Orthorhombic SrSmNi2O5 from first principles

The starting structure is that of BaNdFe2O5 (Pmc21), with Nd replaced by Sm, Fe replaced by Ni, and Ba replaced by Sr.

Method
VASP relaxed the atoms and the lattice in PBE+U, with PBE PAW potentials (O, Ni_pv, Sr_sv, Sm_3), a 520 eV cutoff, Gaussian smearing of 0.05 eV, U = 6.2 eV on Ni d and 6×3×3 k-points along the computed cell's own vectors. r2SCAN was run once at that geometry, with no U, from the same starting spins. The spins are collinear and spin–orbit coupling is left out, so no moment has an orbital part. An atom's moment is the part within a sphere round it, so the atoms' moments needn't add up to the cell's. In a test, such moments on V to Ni lay typically 0.2 to 0.4 μB from measured ordered moments. In a test, a search of spin orders like the one below ended with antiparallel spins for three in four known antiferromagnets, and with parallel ones for seven in eight ferromagnets.

Computing times, on virtual CPUs of a shared Intel Xeon server
Method | k-points | Work | Runs | Total CPU time
PBE+U (VASP) | 6×3×3 | 1 cell of 18 atoms, relaxed | 13 | 3.1 h
r2SCAN (VASP) | 6×3×3 | 1 cell of 18 atoms, fixed geometry | 1 | 30 min
A total includes any relaxation, mostly from another method's geometry, and further runs for band edges, spin states, other properties or references, whose cells and meshes can differ.

The relaxed crystal lies within 0.1 Å of the higher symmetry P4/mmm. In a test of crystals so near a higher symmetry, about one in twenty had stopped over 1 meV per atom short of its minimum. The 4f electrons of Sm are frozen in the core, as in Sm³⁺, so no computed moment includes theirs. By Hund's rules the free ion has 0.71 μB, from spin and orbit together, and a crystal's field can lower that. In a metal, r2SCAN tends to overstate moments. The PBE+U formation energy is against the pure elements, each relaxed by the same method but with no U on Ni. It includes the fitted corrections of Wang et al. (2021) that the Materials Project uses: −0.687 eV for each O and −2.541 eV for each Ni. In a test on known compounds, such values lay typically 0.05 eV per atom from measured enthalpies, and over 0.18 in one case of ten. It doesn't show whether the crystal is stable against other compounds.

Structure
The crystal is orthorhombic, Pmma (No. 51), with a = 7.766 Å, b = 3.883 Å, c = 7.607 Å. These and the sites are of the conventional cell, and the computed one has 18 atoms.

Element | Site | Position | Spin moment in PBE+U, without the 4f electrons of Sm (μB) | Spin moment in r2SCAN, without the 4f electrons of Sm (μB)
O | 4i | 0.0001, 0, 0.6942 | −0.07 | 0.02
O | 2f | 1/4, 1/2, 0.6951 | −0.07 | 0.02
O | 2b | 0, 1/2, 0 | 0.00 | 0.12
O | 2f | 1/4, 1/2, 0.3067 | −0.07 | 0.02
Ni | 4j | 0.0002, 1/2, 0.2552 | 1.60 | 1.33
Sr | 2e | 3/4, 0, 0.0015 | 0.00 | 0.00
Sm | 2e | 1/4, 0, 0.5000 | 0.02 | 0.01

Results
Property | Method and value
Net spin moment of the 18-atom cell, without the 4f electrons of Sm | PBE+U gives 6.00 μB, r2SCAN gives 5.97 μB
Formation energy | PBE+U gives −2.288 eV/atom
Volume | PBE+U gives 12.74 Å³ per atom

In PBE+U the state given has parallel spins, and no gap or one of under 0.1 eV. Its spins started with sizes of 3 μB on Ni. The crystal was first relaxed from a start with parallel spins, and two other patterns of signs were then tried at that geometry. The first state is the one given. The nearest other had antiparallel spins that cancel, and lay 34 meV per atom of Ni above it. An order that wasn't tried may lie lower. The relaxation kept the symmetry of the atoms and their starting spins. Any distortions of under 0.02 Å were then averaged out. The crystal started in the space group Pmc21 and ended in Pmma.